Relaxed structures: LiMoO2

In LiMoO2, every Mo atom was replaced by Cr, Ni or W. Each began in the structure of LiMoO2, and the atoms and the lattice relaxed within its symmetry.

LiMoO2 (R-3m), relaxed in PBEsol (VASP):
{"group": "R-3m", "cell": {"a": 2.761, "c": 16.036}, "sites": [["Li", "3b", 0, 0, 0.5], ["Mo", "3a", 0, 0, 0], ["O", "6c", 0, 0, 0.247]]}

LiWO2 (R-3m), unstable to distortion according to a learned potential, relaxed in PBEsol (VASP):
{"group": "R-3m", "cell": {"a": 2.757, "c": 16.289}, "sites": [["Li", "3b", 0, 0, 0.5], ["O", "6c", 0, 0, 0.2459], ["W", "3a", 0, 0, 0]]}

LiNiO2 (R-3m), held on the lattice of LiMoO2, spin-polarized, relaxed in PBEsol (VASP):
{"group": "R-3m", "cell": {"a": 2.761, "c": 16.036}, "sites": [["Li", "3b", 0, 0, 0.5], ["Ni", "3a", 0, 0, 0], ["O", "6c", 0, 0, 0.2631]]}
